Relaxed structures: LuTaO4

Films of LuTaO4 were cut with (001) or (110) faces. Each has the bulk's composition, and bare surfaces. Indices refer to the conventional cell of the ordered crystal (C2/m). The in-plane lattice was held at the bulk's, and all atoms relaxed.

LuTaO4 (C2/m), relaxed in HSE06:
{"group": "C2/m", "cell": {"a": 13.329, "b": 3.948, "c": 7.034, "beta": 106.69}, "sites": [["Lu", "4i", 0.1945, 0, 0.7868], ["O", "4i", 0.0503, 0, 0.8713], ["O", "4i", 0.124, 0.5, 0.1906], ["O", "4i", 0.1322, 0, 0.4742], ["O", "4i", 0.2424, 0, 0.1437], ["Ta", "4i", 0.0991, 0, 0.2045]]}

LuTaO4 (C2/m), relaxed in r2SCAN+rVV10:
{"group": "C2/m", "cell": {"a": 13.264, "b": 3.939, "c": 7.01, "beta": 106.62}, "sites": [["Lu", "4i", 0.1948, 0, 0.7878], ["O", "4i", 0.0508, 0, 0.871], ["O", "4i", 0.1236, 0.5, 0.1898], ["O", "4i", 0.1326, 0, 0.4765], ["O", "4i", 0.2431, 0, 0.1434], ["Ta", "4i", 0.0993, 0, 0.2052]]}

The (001) surface of LuTaO4 (C2/m), 13.4 Å film, relaxed in HSE06:
24
Lattice="3.9478 0 0 -1.9739 6.6645 0 0 0 26.1114" pbc="T T F"
O 0 2.791 6.44
Ta 0 2.975 8.152
O 1.974 3.392 8.378
Lu 1.974 5.695 8.408
O 0 5.039 8.586
O 0 1.134 8.815
O 1.974 5.736 10.582
O 0 3.022 10.658
O 1.974 0.781 10.922
Ta 0 1.197 11.009
Lu 0 5.097 11.186
O 0 1.122 12.843
O 0 4.94 13.269
Lu 0 0.964 14.926
Ta 0 4.865 15.102
O 1.974 5.28 15.19
O 1.974 0.325 15.529
O 0 3.039 15.453
O 0 4.927 17.296
O 0 1.023 17.525
Lu 1.974 0.366 17.703
O 1.974 2.67 17.734
Ta 0 3.086 17.96
O 0 3.271 19.671

The (001) surface of LuTaO4 (C2/m), 13.4 Å film, relaxed in PBEsol:
24
Lattice="3.944 0 0 -1.972 6.6329 0 0 0 26.1114" pbc="T T F"
O 0 2.814 6.458
Ta 0 2.97 8.184
O 1.972 3.378 8.412
Lu 1.972 5.663 8.437
O 0 5.028 8.641
O 0 1.121 8.824
O 1.972 5.697 10.591
O 0 3.015 10.672
O 1.972 0.777 10.928
Ta 0 1.184 11.021
Lu 0 5.077 11.178
O 0 1.106 12.862
O 0 4.926 13.25
Lu 0 0.955 14.933
Ta 0 4.848 15.091
O 1.972 5.256 15.183
O 0 3.018 15.44
O 1.972 0.336 15.521
O 0 4.912 17.287
O 0 1.005 17.471
Lu 1.972 0.37 17.674
O 1.972 2.655 17.7
Ta 0 3.063 17.927
O 0 3.219 19.653

The (001) surface of LuTaO4 (C2/m), 13.4 Å film, relaxed in r2SCAN:
24
Lattice="3.9477 0 0 -1.9739 6.6493 0 0 0 26.1114" pbc="T T F"
O 0 2.806 6.44
Ta 0 2.97 8.159
O 1.974 3.379 8.394
Lu 1.974 5.681 8.419
O 0 5.035 8.611
O 0 1.127 8.814
O 1.974 5.715 10.585
O 0 3.019 10.665
O 1.974 0.782 10.924
Ta 0 1.192 11.019
Lu 0 5.086 11.177
O 0 1.113 12.857
O 0 4.935 13.254
Lu 0 0.961 14.934
Ta 0 4.855 15.092
O 1.974 5.266 15.187
O 0 3.028 15.446
O 1.974 0.332 15.526
O 0 4.921 17.297
O 0 1.013 17.501
Lu 1.974 0.367 17.693
O 1.974 2.668 17.717
Ta 0 3.078 17.952
O 0 3.241 19.672

The (001) surface of LuTaO4 (C2/m), 13.4 Å film, relaxed in r2SCAN+rVV10:
24
Lattice="3.9395 0 0 -1.9697 6.6317 0 0 0 26.1114" pbc="T T F"
O 0 2.823 6.461
Ta 0 2.967 8.183
O 1.97 3.372 8.423
Lu 1.97 5.667 8.424
O 0 5.028 8.639
O 0 1.121 8.822
O 1.97 5.702 10.59
O 0 3.012 10.665
O 1.97 0.781 10.927
Ta 0 1.186 11.026
Lu 0 5.073 11.175
O 0 1.11 12.863
O 0 4.921 13.248
Lu 0 0.958 14.937
Ta 0 4.846 15.085
O 1.97 5.251 15.184
O 0 3.02 15.446
O 1.97 0.33 15.522
O 0 4.91 17.289
O 0 1.004 17.472
Lu 1.97 0.365 17.687
O 1.97 2.66 17.688
Ta 0 3.065 17.928
O 0 3.209 19.651

The (110) surface of LuTaO4 (C2/m), 11.3 Å film, relaxed in HSE06:
36
Lattice="7.0338 -0.0026 0 -1.9125 6.6824 0 0 0 23.3652" pbc="T T F"
O 0.858 1.198 6.512
O 5.106 2.8 6.997
Lu 0.371 3.2 7.106
O 2.429 4.012 7.135
O -0.851 5.043 7.493
Ta 4.142 4.296 7.759
Ta 1.055 0.225 8.064
O 4.067 6.225 8.08
O 2.843 0.524 8.381
Lu 4.806 1.275 8.559
O 0.135 1.981 8.824
O 4.136 3.479 9.408
O -1.091 6.503 10.199
O 5.023 1.399 10.737
Lu 0.34 1.99 10.962
O 2.298 2.715 11.29
O -0.84 3.742 11.411
Ta 4.075 3.057 11.503
Ta -0.864 5.609 11.862
O 4.05 4.924 11.954
O 0.913 5.951 12.076
Lu 2.871 6.676 12.404
O 0.1 0.585 12.628
O 4.301 2.163 13.166
O -0.925 5.187 13.957
O 4.988 0.002 14.541
Lu 0.317 0.709 14.806
O 2.28 1.46 14.984
Ta 4.068 1.758 15.301
O 6.178 2.438 15.286
Ta -0.931 4.37 15.606
O 4.062 3.623 15.872
O 0.781 4.654 16.23
Lu 2.839 5.466 16.259
O 5.138 5.863 16.369
O 4.265 0.785 16.853

The (110) surface of LuTaO4 (C2/m), 11.3 Å film, relaxed in PBEsol:
36
Lattice="7.0077 0.0003 0 -1.9027 6.6531 0 0 0 23.3652" pbc="T T F"
O 0.842 1.215 6.51
O 5.083 2.784 7.003
Lu 0.357 3.192 7.124
O 2.396 3.996 7.152
O -0.856 5.029 7.482
Ta 4.118 4.283 7.771
Ta 1.043 0.236 8.069
O 4.039 6.215 8.094
O 2.838 0.537 8.389
Lu 4.787 1.288 8.573
O 0.121 1.994 8.835
O 4.118 3.465 9.425
O -1.091 6.484 10.19
O 5.012 1.384 10.739
Lu 0.333 1.977 10.961
O 2.276 2.696 11.295
O -0.831 3.721 11.404
Ta 4.062 3.04 11.508
Ta -0.86 5.59 11.857
O 4.033 4.909 11.961
O 0.926 5.934 12.07
Lu 4.771 0 12.405
O 0.092 0.593 12.626
O 4.293 2.146 13.176
O -0.916 5.165 13.94
O 3.081 6.636 14.53
Lu 0.317 0.69 14.792
O 2.267 1.44 14.976
Ta 4.062 1.741 15.297
O 6.17 2.416 15.271
Ta -0.916 4.347 15.595
O 4.058 3.601 15.883
O 0.806 4.634 16.214
Lu 2.845 5.438 16.241
O 5.127 5.846 16.363
O 4.263 0.762 16.855

The (110) surface of LuTaO4 (C2/m), 11.3 Å film, relaxed in r2SCAN:
36
Lattice="7.03 -0.0009 0 -1.9099 6.668 0 0 0 23.3652" pbc="T T F"
O 0.856 1.207 6.509
O 5.096 2.797 6.994
Lu 0.362 3.201 7.113
O 2.408 4.007 7.148
O -0.846 5.039 7.496
Ta 4.129 4.292 7.763
Ta 1.058 0.234 8.066
O 4.057 6.224 8.08
O 2.849 0.541 8.391
Lu 4.807 1.284 8.566
O 0.127 1.995 8.829
O 4.132 3.476 9.416
O -1.094 6.493 10.194
O 5.025 1.391 10.737
Lu 0.333 1.986 10.962
O 2.286 2.701 11.295
O -0.833 3.734 11.408
Ta 4.068 3.048 11.507
Ta -0.857 5.601 11.858
O 4.044 4.915 11.957
O 0.925 5.948 12.07
Lu 2.877 6.662 12.403
O 0.096 0.59 12.628
O 4.305 2.156 13.172
O -0.921 5.173 13.95
O 3.084 6.654 14.536
Lu 0.314 0.696 14.8
O 2.272 1.44 14.974
Ta 4.063 1.747 15.299
O 6.184 2.424 15.285
Ta -0.918 4.356 15.602
O 4.057 3.609 15.869
O 0.803 4.642 16.218
Lu 2.849 5.448 16.252
O 5.144 5.851 16.372
O 4.264 0.774 16.856

The (110) surface of LuTaO4 (C2/m), 11.3 Å film, relaxed in r2SCAN+rVV10:
36
Lattice="7.0107 0.0033 0 -1.9006 6.6518 0 0 0 23.3652" pbc="T T F"
O 0.859 1.205 6.517
O 5.08 2.795 6.998
Lu 0.361 3.196 7.119
O 2.397 4.007 7.159
O -0.842 5.026 7.51
Ta 4.118 4.289 7.773
Ta 1.054 0.236 8.077
O 4.048 6.218 8.089
O 2.842 0.542 8.414
Lu 4.794 1.291 8.575
O 0.123 1.995 8.835
O 4.123 3.471 9.424
O -1.097 6.478 10.194
O 5.015 1.389 10.74
Lu 0.334 1.981 10.963
O 2.278 2.697 11.301
O -0.829 3.723 11.406
Ta 4.06 3.044 11.508
Ta -0.853 5.587 11.857
O 4.037 4.909 11.96
O 0.929 5.934 12.064
Lu 2.874 6.65 12.402
O 0.093 0.59 12.626
O 4.304 2.153 13.172
O -0.916 5.16 13.941
O 3.085 6.636 14.531
Lu 0.314 0.689 14.79
O 2.266 1.437 14.951
Ta 4.054 1.743 15.288
O 6.17 2.416 15.277
Ta -0.911 4.342 15.593
O 4.049 3.605 15.856
O 0.811 4.624 16.206
Lu 2.846 5.435 16.246
O 5.138 5.84 16.367
O 4.249 0.774 16.848
